Relaxed structures: SrIrRh2Ga4

One point defect at a time was put into SrIrRh2Ga4: Ir-on-Ga antisite (13-fold site); Sr vacancy; Ir vacancy. The perfect cell has 32 atoms. Its lattice was held, and the atoms relaxed.

A neutral Ir-on-Ga antisite (13-fold site) in SrIrRh2Ga4 (R-3m), 32-atom cell, relaxed in r2SCAN:
{"group": "R3m", "cell": {"a": 8.416, "c": 27.951}, "sites": [["Ga", "3a", 0, 0, 0.094], ["Ga", "3a", 0, 0, 0.6327], ["Ga", "3a", 0, 0, 0.9089], ["Ga", "9b", 0.0009, 0.5005, 0.6333], ["Ga", "9b", 0.0042, 0.5021, 0.3653], ["Ga", "9b", 0.0053, 0.5026, 0.908], ["Ga", "9b", 0.0144, 0.5072, 0.0899], ["Ir", "3a", 0, 0, 0.0002], ["Ir", "3a", 0, 0, 0.3754], ["Ir", "9b", 0.1678, 0.3355, 0.3326], ["Rh", "3a", 0, 0, 0.2782], ["Rh", "3a", 0, 0, 0.7303], ["Rh", "9b", 0.001, 0.5005, 0.2696], ["Rh", "9b", 0.0162, 0.5081, 0.7281], ["Sr", "3a", 0, 0, 0.5026], ["Sr", "9b", 0.004, 0.502, 0.4991]]}

A neutral Ir-on-Ga antisite (13-fold site) in SrIrRh2Ga4 (R-3m), 32-atom cell, relaxed in PBEsol:
{"group": "R3m", "cell": {"a": 8.393, "c": 27.546}, "sites": [["Ga", "3a", 0, 0, 0.0953], ["Ga", "3a", 0, 0, 0.6321], ["Ga", "3a", 0, 0, 0.9077], ["Ga", "9b", 0.0012, 0.5006, 0.6326], ["Ga", "9b", 0.0043, 0.5022, 0.3661], ["Ga", "9b", 0.0057, 0.5029, 0.9067], ["Ga", "9b", 0.0153, 0.5076, 0.0912], ["Ir", "3a", 0, 0, 0.0003], ["Ir", "3a", 0, 0, 0.3755], ["Ir", "9b", 0.1674, 0.3348, 0.3326], ["Rh", "3a", 0, 0, 0.2775], ["Rh", "3a", 0, 0, 0.7304], ["Rh", "9b", 0.0015, 0.5008, 0.2696], ["Rh", "9b", 0.0159, 0.5079, 0.7285], ["Sr", "3a", 0, 0, 0.5027], ["Sr", "9b", 0.0051, 0.5026, 0.499]]}

A neutral Sr vacancy in SrIrRh2Ga4 (R-3m), 32-atom cell, relaxed in r2SCAN:
{"group": "R-3m", "cell": {"a": 8.416, "c": 27.951}, "sites": [["Ga", "6c", 0, 0, 0.1343], ["Ga", "6c", 0, 0, 0.4086], ["Ga", "18h", 0.0022, 0.5011, 0.8672], ["Ga", "18h", 0.0175, 0.5087, 0.5922], ["Ir", "3b", 0, 0, 0.5], ["Ir", "9d", 0, 0.5, 0.5], ["Rh", "6c", 0, 0, 0.2336], ["Rh", "18h", 0.0019, 0.501, 0.2287], ["Sr", "9e", 0, 0.5, 0]]}

A neutral Sr vacancy in SrIrRh2Ga4 (R-3m), 32-atom cell, relaxed in PBEsol:
{"group": "R-3m", "cell": {"a": 8.393, "c": 27.546}, "sites": [["Ga", "6c", 0, 0, 0.1343], ["Ga", "6c", 0, 0, 0.4072], ["Ga", "18h", 0.0025, 0.5013, 0.868], ["Ga", "18h", 0.0193, 0.5096, 0.5937], ["Ir", "3b", 0, 0, 0.5], ["Ir", "9d", 0, 0.5, 0.5], ["Rh", "6c", 0, 0, 0.2343], ["Rh", "18h", 0.002, 0.501, 0.2289], ["Sr", "9e", 0, 0.5, 0]]}

A neutral Ir vacancy in SrIrRh2Ga4 (R-3m), 32-atom cell, relaxed in r2SCAN:
{"group": "R-3m", "cell": {"a": 8.416, "c": 27.951}, "sites": [["Ga", "6c", 0, 0, 0.1356], ["Ga", "6c", 0, 0, 0.4184], ["Ga", "18h", 0.0064, 0.5032, 0.4082], ["Ga", "18h", 0.0064, 0.5032, 0.1345], ["Ir", "9d", 0, 0.5, 0.5], ["Rh", "6c", 0, 0, 0.229], ["Rh", "18h", 0.0052, 0.5026, 0.7701], ["Sr", "3a", 0, 0, 0], ["Sr", "9e", 0, 0.5, 0]]}

A neutral Ir vacancy in SrIrRh2Ga4 (R-3m), 32-atom cell, relaxed in PBEsol:
{"group": "R-3m", "cell": {"a": 8.393, "c": 27.546}, "sites": [["Ga", "6c", 0, 0, 0.1348], ["Ga", "6c", 0, 0, 0.4171], ["Ga", "18h", 0.0064, 0.5032, 0.407], ["Ga", "18h", 0.0072, 0.5036, 0.134], ["Ir", "9d", 0, 0.5, 0.5], ["Rh", "6c", 0, 0, 0.2293], ["Rh", "18h", 0.0057, 0.5028, 0.7697], ["Sr", "3a", 0, 0, 0], ["Sr", "9e", 0, 0.5, 0]]}
